Orthorhombic Ga2BiSbO8 from first principles

This crystal was modelled from InBiO4 (Cmmm) by replacing 50% of the Bi by Sb in an ordered pattern, then replacing In by Ga.

Method
We optimised the atoms and lattice with plane-wave r2SCAN in VASP, keeping the symmetry. We then ran the hybrid HSE06 (VASP) on the result. For comparison we relaxed it with PBEsol (VASP).

Computing times, on virtual CPUs of a shared Intel Xeon server
Method | k-points | One run
r2SCAN (VASP) | 6×6×6 | 3.7 min on 2 CPUs
PBEsol (VASP) | 6×6×6 | 3.1 min on 1 CPU
MS1 (VASP) | 6×6×6 | 3.7 min on 2 CPUs
revTPSS (VASP) | 6×6×6 | 5.2 min on 2 CPUs
SCAN0 (VASP) | 3×3×3 | 3.9 min on 16 CPUs
HSE06 (VASP) | 3×3×3 | 4.3 min on 16 CPUs
One run is the wall time to compute the 12-atom cell from scratch, at fixed geometry with those k-points, plus any analysis of its bands, orbitals and charges, which differs between methods.

Spin-orbit coupling is left out of the properties listed below, though the crystal holds Bi and Sb.

Properties
Property | Method and value
Band gap (eV) | r2SCAN gives 0.48, HSE06 gives 1.56, PBEsol gives 0.00
Formation energy (eV/atom) | r2SCAN gives −1.610, PBEsol gives −1.505
Volume per atom (Å³) | r2SCAN gives 11.29, PBEsol gives 11.36
Bulk modulus (GPa) | r2SCAN gives 198, PBEsol gives 182

In r2SCAN the gap is direct; the valence edge is mainly O p; the conduction edge is mainly Bi s, O p and O s. SCAN0 typically makes a semiconductor's gap 0.7 eV too wide. The hybrid SCAN0 in the program VASP disagrees on the band gap, giving 2.54 eV.

Stability
At 0 K, PBEsol finds no imaginary vibration at the zone centre.

Structure
The crystal is orthorhombic (Immm). Its primitive cell in POSCAR format:
Ga2BiSbO8
1.0
3.236 -3.323 3.1487
3.236 3.323 3.1487
-3.236 3.323 3.1487
O Ga Sb Bi
8 2 1 1
Direct
0 0.3073 0.6927
0.5 0.3149 0.1851
0 0.6927 0.3073
0.5 0.6851 0.8149
0.5629 0.1996 0.7626
0.0378 0.1996 0.2374
0.9622 0.8004 0.7626
0.4371 0.8004 0.2374
0.248 0.5 0.748
0.752 0.5 0.252
0 0 0
0.5 0 0.5